Relaxed structures: Si6CGe5

In Si6CGe5, one Si atom in 24 (site 2 of 3) was replaced by B, Al or Sn. All runs used one cell of 48 atoms, in which the atoms and the lattice relaxed.

Si6CGe5 (C2), relaxed in r2SCAN:
{"group": "C2", "cell": {"a": 11.889, "b": 5.334, "c": 7.56, "beta": 108.24}, "sites": [["C", "2b", 0, 0.4191, 0.5], ["Ge", "2a", 0, 0.4184, 0], ["Ge", "4c", 0.1621, 0.9156, 0.8169], ["Ge", "4c", 0.1667, 0.9172, 0.3477], ["Si", "4c", 0.0035, 0.6331, 0.2861], ["Si", "4c", 0.1441, 0.2123, 0.5684], ["Si", "4c", 0.1642, 0.1532, 0.0848]]}

Si6CGe5 (C2), relaxed in PBEsol:
{"group": "C2", "cell": {"a": 11.864, "b": 5.328, "c": 7.546, "beta": 108.2}, "sites": [["C", "2b", 0, 0.4194, 0.5], ["Ge", "2a", 0, 0.4197, 0], ["Ge", "4c", 0.1623, 0.9153, 0.8159], ["Ge", "4c", 0.1666, 0.9168, 0.349], ["Si", "4c", 0.0036, 0.6321, 0.2874], ["Si", "4c", 0.1436, 0.2145, 0.5682], ["Si", "4c", 0.164, 0.1517, 0.0849]]}

Si6CGe5 (C2), relaxed in r2SCAN+D3(BJ)-ATM:
{"group": "C2", "cell": {"a": 11.849, "b": 5.317, "c": 7.535, "beta": 108.24}, "sites": [["C", "2b", 0, 0.4191, 0.5], ["Ge", "2a", 0, 0.4189, 0], ["Ge", "4c", 0.1621, 0.9156, 0.8168], ["Ge", "4c", 0.1667, 0.917, 0.3478], ["Si", "4c", 0.0035, 0.633, 0.2861], ["Si", "4c", 0.1441, 0.2124, 0.5684], ["Si", "4c", 0.1642, 0.1531, 0.0848]]}

Si6CGe5 (C2), relaxed in HSE06:
{"group": "C2", "cell": {"a": 11.885, "b": 5.336, "c": 7.56, "beta": 108.24}, "sites": [["C", "2b", 0, 0.4192, 0.5], ["Ge", "2a", 0, 0.4186, 0], ["Ge", "4c", 0.162, 0.9156, 0.8163], ["Ge", "4c", 0.1667, 0.9171, 0.3481], ["Si", "4c", 0.0036, 0.6322, 0.2869], ["Si", "4c", 0.1436, 0.2134, 0.568], ["Si", "4c", 0.1642, 0.1528, 0.0847]]}

B substituting for Si (site 2 of 3) in Si6CGe5 (C2), 1 in 24, relaxed in r2SCAN:
48
Lattice="2.3565 5.315 -7.1104 2.3628 -5.3195 -7.1117 -11.838 0.007 -0.0132" pbc="T T T"
Ge 2.357 -0.452 -12.926
B -1.854 0.69 -12.132
Ge -5.955 -0.438 -11.762
Si -3.881 -1.477 -11.192
Si 1.941 1.147 -11.175
C -2.331 -0.329 -10.814
C 3.521 2.218 -10.67
Si -0.85 -1.477 -10.234
Si -6.76 1.134 -10.18
Ge -4.676 -3.073 -9.607
Ge 1.201 -0.444 -9.595
Ge -4.714 2.235 -9.58
Si -2.914 0.718 -9.211
Si 2.995 -1.954 -9.145
Si 2.987 3.364 -9.148
Ge -1.217 -3.079 -8.442
Ge -7.109 -0.476 -8.409
Ge -1.236 2.23 -8.415
Si 0.609 -4.491 -7.734
Si -5.289 -1.883 -7.674
Si 0.579 0.818 -7.712
Si -5.269 3.53 -7.698
Ge -9.45 -3.101 -7.124
Ge -3.547 -0.428 -7.144
Ge 2.347 2.216 -7.112
Ge -3.625 5.019 -6.928
Si -7.668 -4.473 -6.503
Si -1.852 -1.885 -6.48
Si -7.734 0.822 -6.522
Si -1.866 3.527 -6.515
Ge -0.016 -0.482 -5.806
Ge -5.908 2.214 -5.825
Ge -5.722 -3.255 -5.746
Si -10.112 -1.951 -5.093
Si -4.194 0.709 -5.079
Si -10.115 3.38 -5.094
Ge -2.582 -3.253 -4.691
Ge -8.303 -0.462 -4.651
Ge -2.399 2.218 -4.646
Si -6.25 -1.557 -4.08
Si -0.361 1.128 -4.047
C -10.651 2.229 -3.574
C -4.741 -0.434 -3.544
Si -3.202 -1.56 -3.117
Si -9.089 1.143 -3.083
Ge -1.169 -0.464 -2.495
Si -5.298 0.698 -1.984
Ge -9.479 -0.447 -1.31

B substituting for Si (site 2 of 3) in Si6CGe5 (C2), 1 in 24, relaxed in PBEsol:
48
Lattice="2.3503 5.3101 -7.0928 2.3562 -5.3146 -7.0941 -11.8108 0.0066 -0.0147" pbc="T T T"
Ge 2.343 -0.451 -12.887
B -1.853 0.677 -12.091
Ge -5.946 -0.438 -11.726
Si -3.866 -1.463 -11.166
Si 1.934 1.162 -11.147
C -2.323 -0.32 -10.801
C 3.508 2.216 -10.644
Si -0.856 -1.464 -10.214
Si -6.753 1.144 -10.157
Ge -4.657 -3.069 -9.593
Ge 1.202 -0.444 -9.582
Ge -4.702 2.232 -9.566
Si -2.906 0.711 -9.204
Si 2.99 -1.957 -9.132
Si 2.981 3.357 -9.133
Ge -1.216 -3.072 -8.43
Ge -7.086 -0.48 -8.396
Ge -1.234 2.228 -8.403
Si 0.606 -4.491 -7.717
Si -5.272 -1.893 -7.651
Si 0.575 0.809 -7.694
Si -5.248 3.523 -7.678
Ge -9.428 -3.095 -7.108
Ge -3.539 -0.42 -7.129
Ge 2.339 2.221 -7.095
Ge -3.623 5.033 -6.897
Si -7.646 -4.473 -6.488
Si -1.855 -1.893 -6.458
Si -7.72 0.813 -6.508
Si -1.872 3.52 -6.502
Ge -0.023 -0.486 -5.783
Ge -5.9 2.209 -5.805
Ge -5.699 -3.261 -5.72
Si -10.091 -1.956 -5.073
Si -4.188 0.703 -5.056
Si -10.095 3.374 -5.075
Ge -2.594 -3.262 -4.673
Ge -8.287 -0.466 -4.631
Ge -2.396 2.213 -4.626
Si -6.227 -1.547 -4.073
Si -0.353 1.136 -4.036
C -10.625 2.228 -3.567
C -4.732 -0.431 -3.531
Si -3.199 -1.551 -3.119
Si -9.07 1.154 -3.079
Ge -1.165 -0.466 -2.5
Si -5.286 0.689 -1.982
Ge -9.45 -0.449 -1.317

B substituting for Si (site 2 of 3) in Si6CGe5 (C2), 1 in 24, relaxed in HSE06:
48
Lattice="2.3458 5.3189 -7.1074 2.3473 -5.3261 -7.1122 -11.8183 0.0017 -0.0283" pbc="T T T"
Ge 2.333 -0.453 -12.921
B -1.862 0.677 -12.129
Ge -5.962 -0.446 -11.769
Si -3.883 -1.474 -11.2
Si 1.928 1.155 -11.171
C -2.341 -0.334 -10.822
C 3.499 2.218 -10.666
Si -0.866 -1.475 -10.242
Si -6.768 1.137 -10.194
Ge -4.68 -3.08 -9.621
Ge 1.187 -0.447 -9.599
Ge -4.718 2.231 -9.593
Si 2.979 -1.964 -9.152
Si -2.917 0.709 -9.226
Si 2.973 3.36 -9.152
Ge -1.229 -3.082 -8.452
Ge -7.108 -0.485 -8.425
Ge -1.245 2.23 -8.424
Si 0.597 -4.499 -7.737
Si -5.288 -1.891 -7.682
Si 0.568 0.813 -7.712
Si -5.264 3.529 -7.705
Ge -3.55 -0.43 -7.151
Ge -9.445 -3.11 -7.138
Ge 2.332 2.219 -7.11
Ge -3.63 5.026 -6.927
Si -7.662 -4.486 -6.518
Si -1.859 -1.894 -6.48
Si -7.729 0.815 -6.534
Si -1.87 3.526 -6.516
Ge -5.715 -3.269 -5.751
Ge -0.026 -0.486 -5.802
Ge -5.907 2.21 -5.829
Si -10.103 -1.966 -5.1
Si -4.193 0.701 -5.078
Si -10.105 3.372 -5.101
Ge -2.593 -3.265 -4.692
Ge -8.296 -0.47 -4.659
Ge -2.401 2.215 -4.646
Si -6.236 -1.554 -4.088
Si -0.358 1.133 -4.046
C -10.638 2.226 -3.588
C -4.738 -0.436 -3.55
Si -3.205 -1.557 -3.128
Si -9.082 1.148 -3.099
Ge -1.17 -0.466 -2.501
Si -5.29 0.69 -1.996
Ge -9.466 -0.454 -1.33

Al substituting for Si (site 2 of 3) in Si6CGe5 (C2), 1 in 24, relaxed in r2SCAN:
48
Lattice="2.3822 5.3576 -7.1733 2.378 -5.3457 -7.1658 -11.914 -0.0047 -0.0046" pbc="T T T"
Ge 2.387 -0.451 -13.02
Al -1.85 0.674 -12.25
Ge -5.982 -0.443 -11.855
Si -3.944 -1.552 -11.211
Si 2.029 1.173 -11.247
C -8.322 2.256 -10.762
C -2.425 -0.505 -10.649
Si -6.784 1.147 -10.278
Si -0.853 -1.549 -10.235
Ge -4.76 -3.141 -9.658
Ge 1.212 -0.438 -9.679
Ge -4.727 2.219 -9.686
Si 3.011 -1.946 -9.22
Si -2.941 0.69 -9.2
Si 3.025 3.405 -9.224
Ge -1.217 -3.145 -8.468
Ge -7.17 -0.437 -8.498
Ge -1.204 2.215 -8.497
Si 0.612 -4.524 -7.764
Si -5.351 -1.835 -7.784
Si 0.636 0.838 -7.789
Si -5.311 3.508 -7.805
Ge 2.364 -3.106 -7.172
Ge -3.582 -0.436 -7.157
Ge -9.526 2.246 -7.18
Ge -3.562 4.936 -7.221
Si -7.779 -4.499 -6.561
Si -7.765 0.841 -6.565
Si -1.829 3.508 -6.591
Si -1.808 -1.836 -6.55
Ge -5.945 -3.108 -5.878
Ge 0.022 -0.434 -5.868
Ge -5.927 2.238 -5.866
Si -10.168 -1.951 -5.125
Si -4.215 0.712 -5.126
Si -10.171 3.392 -5.125
Ge -2.389 -3.126 -4.683
Ge -8.37 -0.433 -4.675
Ge -2.423 2.244 -4.687
Si -6.325 -1.535 -4.095
Si -0.37 1.153 -4.08
C -4.76 -0.439 -3.608
C 1.185 2.251 -3.586
Si -3.203 -1.539 -3.109
Si -9.189 1.135 -3.091
Ge -1.162 -0.436 -2.493
Si -5.318 0.69 -2.072
Ge -9.547 -0.457 -1.307

Al substituting for Si (site 2 of 3) in Si6CGe5 (C2), 1 in 24, relaxed in PBEsol:
48
Lattice="2.3771 5.3516 -7.1591 2.3716 -5.3413 -7.1533 -11.8903 -0.0062 -0.0062" pbc="T T T"
Ge 2.375 -0.454 -12.984
Al -1.852 0.658 -12.213
Ge -5.976 -0.448 -11.828
Si -3.937 -1.546 -11.189
Si 2.03 1.183 -11.224
C -8.306 2.254 -10.744
C -2.425 -0.512 -10.619
Si -6.776 1.153 -10.265
Si -0.855 -1.542 -10.216
Ge 1.211 -0.439 -9.673
Ge -4.714 2.213 -9.679
Ge -4.753 -3.146 -9.649
Si 3.005 -1.949 -9.212
Si -2.935 0.686 -9.187
Si 3.02 3.396 -9.216
Ge -1.211 -3.149 -8.459
Ge -7.153 -0.44 -8.492
Ge -1.198 2.212 -8.49
Si -5.338 -1.841 -7.774
Si 0.637 0.829 -7.776
Si -5.295 3.497 -7.794
Si 0.613 -4.531 -7.747
Ge 2.358 -3.096 -7.159
Ge -9.508 2.248 -7.168
Ge -3.557 4.944 -7.208
Ge -3.576 -0.43 -7.142
Si -7.764 -4.501 -6.552
Si -7.75 0.832 -6.554
Si -1.829 3.5 -6.582
Si -1.806 -1.842 -6.539
Ge -5.933 -3.106 -5.86
Ge -5.918 2.236 -5.85
Ge 0.018 -0.435 -5.849
Si -10.149 -1.955 -5.109
Si -4.209 0.706 -5.109
Si -10.153 3.381 -5.108
Ge -2.393 -3.127 -4.668
Ge -8.358 -0.434 -4.658
Ge -2.423 2.241 -4.673
Si -6.307 -1.523 -4.087
Si -0.366 1.163 -4.071
C -4.751 -0.437 -3.602
C 1.181 2.251 -3.578
Si -3.202 -1.527 -3.108
Si -9.181 1.14 -3.088
Ge -1.157 -0.437 -2.497
Si -5.306 0.686 -2.081
Ge -9.525 -0.461 -1.312

Al substituting for Si (site 2 of 3) in Si6CGe5 (C2), 1 in 24, relaxed in HSE06:
48
Lattice="2.3706 5.3616 -7.1738 2.363 -5.3492 -7.1671 -11.9011 -0.0085 -0.0224" pbc="T T T"
Ge 2.366 -0.449 -13.012
Al -1.86 0.666 -12.255
Ge -5.997 -0.448 -11.865
Si -3.955 -1.548 -11.226
Si 2.018 1.183 -11.24
C -8.329 2.256 -10.773
C -2.439 -0.511 -10.662
Si -6.797 1.154 -10.296
Si -0.871 -1.547 -10.246
Ge -4.77 -3.148 -9.679
Ge 1.192 -0.438 -9.684
Ge -4.734 2.217 -9.709
Si 2.992 -1.951 -9.222
Si -2.949 0.686 -9.22
Si 3.007 3.404 -9.227
Ge -1.226 -3.152 -8.48
Ge -7.178 -0.44 -8.518
Ge -1.215 2.219 -8.514
Si 0.6 -4.531 -7.763
Si -5.357 -1.837 -7.804
Si 0.621 0.838 -7.788
Si -5.316 3.506 -7.822
Ge 2.349 -3.106 -7.167
Ge -3.587 -0.437 -7.171
Ge -9.529 2.246 -7.193
Ge -3.57 4.938 -7.241
Si -7.783 -4.509 -6.576
Si -1.815 -1.84 -6.559
Si -7.768 0.835 -6.579
Si -1.832 3.515 -6.596
Ge -5.948 -3.116 -5.894
Ge 0.012 -0.436 -5.862
Ge -5.93 2.236 -5.877
Si -10.167 -1.961 -5.131
Si -4.215 0.709 -5.136
Si -10.169 3.385 -5.131
Ge -2.391 -3.132 -4.686
Ge -8.37 -0.439 -4.685
Ge -2.424 2.243 -4.693
Si -6.315 -1.53 -4.108
Si -0.37 1.159 -4.076
C -4.758 -0.441 -3.626
C 1.177 2.253 -3.58
Si -3.207 -1.531 -3.124
Si -9.19 1.139 -3.106
Ge -1.167 -0.437 -2.495
Si -5.313 0.686 -2.096
Ge -9.543 -0.463 -1.326

Sn substituting for Si (site 2 of 3) in Si6CGe5 (C2), 1 in 24, relaxed in r2SCAN:
48
Lattice="2.3885 5.3647 -7.2178 2.3809 -5.3539 -7.2123 -11.9371 -0.0084 -0.0047" pbc="T T T"
Ge 2.406 -0.45 -13.105
Sn -1.815 0.746 -12.434
Ge -6.005 -0.452 -11.929
Si -3.972 -1.577 -11.275
Si 2.056 1.141 -11.301
C -8.338 2.253 -10.829
C -2.445 -0.547 -10.667
Si -6.8 1.135 -10.352
Si -0.846 -1.576 -10.281
Ge -4.781 -3.152 -9.71
Ge 1.215 -0.442 -9.725
Ge -4.742 2.206 -9.747
Si 3.016 -1.953 -9.279
Si 3.03 3.401 -9.28
Si -2.951 0.682 -9.234
Ge -7.198 -0.426 -8.555
Ge -1.213 -3.162 -8.514
Ge -1.191 2.201 -8.545
Si -5.365 -1.816 -7.859
Si -5.354 3.471 -7.861
Si 0.618 -4.535 -7.805
Si 0.658 0.834 -7.837
Ge -3.525 4.818 -7.376
Ge 2.357 -3.1 -7.216
Ge -3.595 -0.434 -7.193
Ge -9.54 2.253 -7.223
Si -7.838 -4.539 -6.612
Si -1.791 -1.811 -6.621
Si -7.784 0.834 -6.602
Si -1.789 3.472 -6.616
Ge -6.099 -3.018 -5.956
Ge 0.037 -0.417 -5.906
Ge -5.943 2.233 -5.893
Si -10.19 -1.961 -5.156
Si -4.223 0.704 -5.162
Si -10.191 3.379 -5.152
Ge -2.283 -3.005 -4.677
Ge -8.4 -0.429 -4.706
Ge -2.434 2.24 -4.71
Si -6.357 -1.526 -4.09
Si -0.372 1.15 -4.099
C -4.77 -0.436 -3.633
C 1.187 2.25 -3.599
Si -3.206 -1.519 -3.087
Si -9.21 1.123 -3.111
Ge -1.152 -0.422 -2.488
Si -5.323 0.7 -2.106
Ge -9.575 -0.461 -1.32

Sn substituting for Si (site 2 of 3) in Si6CGe5 (C2), 1 in 24, relaxed in PBEsol:
48
Lattice="2.3877 5.3562 -7.2151 2.3737 -5.3389 -7.2069 -11.9094 -0.0156 -0.0021" pbc="T T T"
Ge 2.398 -0.446 -13.086
Sn -1.811 0.743 -12.419
Ge -5.99 -0.453 -11.908
Si -3.956 -1.569 -11.26
Si 2.063 1.155 -11.296
C -8.314 2.249 -10.82
C -2.438 -0.542 -10.657
Si -0.844 -1.562 -10.276
Si -6.781 1.147 -10.345
Ge -4.769 -3.15 -9.711
Ge 1.22 -0.44 -9.733
Ge -4.718 2.202 -9.749
Si 3.013 -1.952 -9.279
Si 3.032 3.391 -9.284
Si -2.942 0.678 -9.232
Ge -7.177 -0.425 -8.56
Ge -1.182 2.196 -8.553
Ge -1.207 -3.157 -8.515
Si -5.352 -1.823 -7.857
Si -5.34 3.448 -7.857
Si 0.621 -4.535 -7.796
Si 0.665 0.822 -7.835
Ge -3.512 4.805 -7.38
Ge 2.346 -3.081 -7.21
Ge -3.586 -0.433 -7.184
Ge -9.513 2.246 -7.217
Si -7.832 -4.544 -6.607
Si -1.787 -1.819 -6.614
Si -7.765 0.817 -6.597
Si -1.781 3.451 -6.613
Ge -6.102 -3.01 -5.946
Ge 0.037 -0.415 -5.894
Ge -5.932 2.226 -5.879
Si -10.166 -1.967 -5.136
Si -4.209 0.701 -5.146
Si -10.162 3.364 -5.139
Ge -2.281 -2.994 -4.658
Ge -8.386 -0.428 -4.69
Ge -2.427 2.238 -4.698
Si -6.336 -1.513 -4.081
Si -0.363 1.158 -4.096
C -4.76 -0.434 -3.633
C 1.182 2.256 -3.603
Si -3.208 -1.502 -3.084
Si -9.199 1.132 -3.107
Ge -1.143 -0.421 -2.496
Si -5.308 0.695 -2.118
Ge -9.55 -0.464 -1.326

Sn substituting for Si (site 2 of 3) in Si6CGe5 (C2), 1 in 24, relaxed in r2SCAN+D3(BJ)-ATM:
48
Lattice="2.3795 5.3431 -7.1931 2.3718 -5.3333 -7.1884 -11.8929 -0.0086 -0.0051" pbc="T T T"
Ge 2.392 -0.449 -13.057
Sn -1.813 0.741 -12.392
Ge -5.982 -0.45 -11.884
Si 2.049 1.141 -11.267
Si -3.957 -1.574 -11.236
C -8.308 2.244 -10.791
C -2.437 -0.547 -10.627
Si -6.773 1.135 -10.316
Si -0.842 -1.571 -10.248
Ge -4.762 -3.143 -9.679
Ge 1.214 -0.441 -9.697
Ge -4.72 2.2 -9.715
Si 3.009 -1.946 -9.247
Si -2.941 0.681 -9.201
Si 3.023 3.39 -9.248
Ge -1.206 -3.152 -8.486
Ge -7.168 -0.424 -8.529
Ge -1.185 2.191 -8.52
Si 0.618 -4.524 -7.778
Si -5.345 -1.816 -7.834
Si 0.658 0.823 -7.81
Si -5.334 3.451 -7.834
Ge -3.513 4.797 -7.355
Ge 2.345 -3.086 -7.191
Ge -3.583 -0.438 -7.166
Ge -9.504 2.239 -7.198
Si -7.815 -4.526 -6.594
Si -1.787 -1.812 -6.599
Si -7.757 0.824 -6.582
Si -1.784 3.452 -6.597
Ge -6.085 -3.006 -5.936
Ge 0.034 -0.418 -5.885
Ge -5.924 2.222 -5.872
Si -10.154 -1.952 -5.135
Si -4.206 0.706 -5.143
Si -10.152 3.371 -5.137
Ge -2.278 -2.993 -4.657
Ge -8.373 -0.424 -4.687
Ge -2.423 2.233 -4.692
Si -6.332 -1.517 -4.077
Si -0.368 1.145 -4.087
C -4.753 -0.433 -3.623
C 1.182 2.246 -3.592
Si -3.197 -1.511 -3.078
Si -9.18 1.124 -3.099
Ge -1.146 -0.421 -2.483
Si -5.301 0.699 -2.102
Ge -9.535 -0.458 -1.317
